Computed properties of Sn2Ge5Te7 (C2/m)

Sn2Ge5Te7 was modelled from Sn2Ge5Se7 (C2/m; itself made from GeSe by substitution) by replacing Se by Te.

We optimised the atoms and lattice with plane-wave PBEsol in GPAW, keeping the symmetry. For comparison we relaxed it with the machine-learned potential PET-OMAD-S.

Computing times, on virtual CPUs of a shared server
Method | k-points | One run
PBEsol (GPAW) | 6×6×3 | 5.8 min on 8 CPUs
mBJ (VASP) | 6×6×3 | not given
PET-OMAD-S | n/a | under 1 s on 1 CPU
One run is the wall time to compute the 14-atom cell from scratch, at fixed geometry with those k-points, plus any analysis of its bands, orbitals and charges, which differs between methods.

A machine-learned potential finds that this structure, once disturbed, distorts and gains at least 19 meV per atom.

The crystal is monoclinic (C2/m). Its primitive cell in extended XYZ format, in Å:
14
Lattice="0 -4.2463 0 3.4948 2.1232 8.5605 -10.4307 0 0.0134" pbc="T T T"
Ge -5.26 -2.123 3.707
Ge -5.215 0 0.007
Ge -1.676 0 4.866
Ge 1.74 -2.123 6.107
Ge -8.676 0 2.467
Te -6.895 -2.123 1.293
Te -3.302 -2.123 6.025
Te -3.634 0 2.549
Te -0.041 0 7.28
Te 0.097 -2.123 3.696
Te 0 0 0
Te -7.033 0 4.878
Sn -1.799 -2.123 1.261
Sn -5.137 0 7.312

Sn has 6 Te at 3.06 to 3.09 Å; Ge has 6 Te at 2.91 to 3.03 Å.

At 0 K, PET-OMAD-S finds it unstable, with imaginary vibration at the zone centre (down to 52i cm⁻¹).

Method | Formation energy (eV/atom) | Volume per atom (Å³) | Bulk modulus (GPa)
PBEsol | −0.139 | 27.10 | n/a
PET-OMAD-S | −0.145 | 27.07 | 47

It has no band gap in PBEsol.